Relaxed structures: Ti3Fe2Zn

In Ti3Fe2Zn, a fraction x of the Fe atoms was replaced by Co. Every composition used one cell of 12 atoms with 4 of these sites, and the atoms and the lattice relaxed.

Ti3Fe2Zn (P4/mmm), relaxed in PBEsol (VASP):
{"group": "P4/mmm", "cell": {"a": 2.937, "c": 9.184}, "sites": [["Fe", "2h", 0.5, 0.5, 0.1599], ["Ti", "1a", 0, 0, 0], ["Ti", "2g", 0, 0, 0.315], ["Zn", "1d", 0.5, 0.5, 0.5]]}

Ti6Fe3CoZn2 (I4mm), spin-polarized, relaxed in PBEsol (VASP):
{"group": "I4mm", "cell": {"a": 4.162, "c": 18.353}, "sites": [["Co", "2a", 0, 0, 0.0787], ["Fe", "2a", 0, 0, 0.42], ["Fe", "2a", 0, 0, 0.5804], ["Fe", "2a", 0, 0, 0.9202], ["Ti", "4b", 0, 0.5, 0.1579], ["Ti", "4b", 0, 0.5, 0.3425], ["Ti", "4b", 0, 0.5, 0.4997], ["Zn", "2a", 0, 0, 0.2506], ["Zn", "2a", 0, 0, 0.7498]]}

Ti3FeCoZn (I4/mmm), spin-polarized, relaxed in PBEsol (VASP):
{"group": "I4/mmm", "cell": {"a": 4.18, "c": 18.285}, "sites": [["Co", "4e", 0, 0, 0.3293], ["Fe", "4e", 0, 0, 0.1696], ["Ti", "4d", 0, 0.5, 0.25], ["Ti", "8g", 0, 0.5, 0.0921], ["Zn", "2a", 0, 0, 0], ["Zn", "2b", 0, 0, 0.5]]}

Ti6FeCo3Zn2 (I4mm), spin-polarized, relaxed in PBEsol (VASP):
{"group": "I4mm", "cell": {"a": 4.195, "c": 18.174}, "sites": [["Co", "2a", 0, 0, 0.0799], ["Co", "2a", 0, 0, 0.4209], ["Co", "2a", 0, 0, 0.5796], ["Fe", "2a", 0, 0, 0.9198], ["Ti", "4b", 0, 0.5, 0.1579], ["Ti", "4b", 0, 0.5, 0.3421], ["Ti", "4b", 0, 0.5, 0.5], ["Zn", "2a", 0, 0, 0.2497], ["Zn", "2a", 0, 0, 0.7502]]}

Ti3Co2Zn (P4/mmm), relaxed in r2SCAN (VASP):
{"group": "P4/mmm", "cell": {"a": 3.011, "c": 9.021}, "sites": [["Co", "2h", 0.5, 0.5, 0.1595], ["Ti", "1a", 0, 0, 0], ["Ti", "2g", 0, 0, 0.3167], ["Zn", "1d", 0.5, 0.5, 0.5]]}
